Sc8Sn2Se3S3 (C2/m)

Sc8Sn2Se3S3 was built from Sc4GeSe3 (Cmmm) by replacing Ge by Sn, then replacing 50% of the Se by S in an ordered pattern.

r2SCAN: meta-GGA DFT (our DFT code), gave the structure
HSE06: hybrid DFT (our DFT code), relaxed for itself
PBEsol: plane-wave DFT (our DFT code), relaxed for itself

Computing times, on virtual CPUs of a shared AMD EPYC server
Method | k-points | One run
r2SCAN (our DFT code) | 5×5×5 | 2.7 min on 1 CPU
r2SCAN (VASP) | 5×5×5 | not given
PBEsol (our DFT code) | 5×5×5 | 93 s on 1 CPU
r2SCAN+SOC (our DFT code) | 5×5×5 | 2.2 min on 6 CPUs
HSE06 (our DFT code) | 5×5×5 | 73 s on 8 CPUs
HISS (our DFT code) | 5×5×5 | 78 s on 8 CPUs
One run is the wall time to compute the 16-atom cell from scratch, at fixed geometry with those k-points, plus any analysis of its bands, orbitals and charges, which differs between methods.

The formation energy's elemental references include the S8 molecule. HSE06 tends to make a metal's bands too wide and its moments too large, so a GGA is often nearer to measurement. The density of states is a broadened average over interpolated bands, and can be 20% or more from the value at the Fermi level itself. The k-mesh alone can make changes of about 3% in the density of states, so its trend here is hardly resolved.

Monoclinic, C2/m (No. 12), with a = 10.964 Å, b = 11.002 Å, c = 7.691 Å, β = 134.5°
Sc 4i (0.7629, 0, 0.017), 4i (0.2358, 0, 0.491), 4g (0, 0.2471, 0), 4h (0, 0.2426, 1/2)
Sn 2b (0, 1/2, 0), 2d (0, 1/2, 1/2)
S 2c (0, 0, 1/2), 4e (1/4, 1/4, 0)
Se 2a (0, 0, 0), 4f (1/4, 1/4, 1/2)

Property | r2SCAN | HSE06 | PBEsol
Formation energy (eV/atom) | −1.614 | −1.544 | −1.497
Volume per atom (Å³) | 20.66 | 20.47 | 19.86
Bulk modulus (GPa) | n/a | n/a | 88
Density of states within 0.4 eV of E_F (states/eV per atom) | 0.44 | 0.35 | 0.47
Shear modulus (GPa) | n/a | n/a | 47
Debye temperature from elasticity (K) | n/a | n/a | 380

It has no band gap in r2SCAN, and the states at the Fermi level are mainly Sc d. It has none in HSE06 or HISS either.

At 0 K, the machine-learned potential PET-MAD-S 1.6 finds no imaginary vibration at the zone centre. Its r2SCAN energy of mixing from Sc4SnSe3 and Sc4SnS3 in the Cmmm structure is +13 meV/atom.